Relaxed structures: CdCu3O4

Hydrostatic pressure was applied to CdCu3O4. The atoms and the lattice relaxed at each pressure.

CdCu3O4 (Pm), at 5 GPa, relaxed in PBEsol:
{"group": "Pm", "cell": {"a": 5.122, "b": 3.295, "c": 5.448, "beta": 98.71}, "sites": [["Cd", "1b", 0.5087, 0.5, 0.8797], ["Cu", "1a", 0.5301, 0, 0.3868], ["Cu", "1a", 0.9723, 0, 0.6208], ["Cu", "1b", 0.0043, 0.5, 0.1609], ["O", "1a", 0.3467, 0, 0.6526], ["O", "1a", 0.8499, 0, 0.2634], ["O", "1b", 0.3798, 0.5, 0.2393], ["O", "1b", 0.9295, 0.5, 0.7965]]}

CdCu3O4 (Pm), at 10 GPa, relaxed in PBEsol:
{"group": "Pm", "cell": {"a": 5.07, "b": 3.324, "c": 5.28, "beta": 99.46}, "sites": [["Cd", "1b", 0.5126, 0.5, 0.8831], ["Cu", "1a", 0.5275, 0, 0.3859], ["Cu", "1a", 0.9729, 0, 0.6198], ["Cu", "1b", 0.0039, 0.5, 0.1632], ["O", "1a", 0.3481, 0, 0.6598], ["O", "1a", 0.8419, 0, 0.2477], ["O", "1b", 0.3814, 0.5, 0.2523], ["O", "1b", 0.9329, 0.5, 0.7882]]}

CdCu3O4 (Pm), at 15 GPa, relaxed in PBEsol:
{"group": "Pm", "cell": {"a": 4.672, "b": 3.692, "c": 4.675, "beta": 101.7}, "sites": [["Cd", "1b", 0.8196, 0.5, 0.5099], ["Cu", "1a", 0.3126, 0, 0.5011], ["Cu", "1a", 0.8111, 0, 0.0029], ["Cu", "1b", 0.2936, 0.5, 0.9839], ["O", "1a", 0.1474, 0, 0.8374], ["O", "1a", 0.6321, 0, 0.3222], ["O", "1b", 0.2638, 0.5, 0.4098], ["O", "1b", 0.7198, 0.5, 0.954]]}
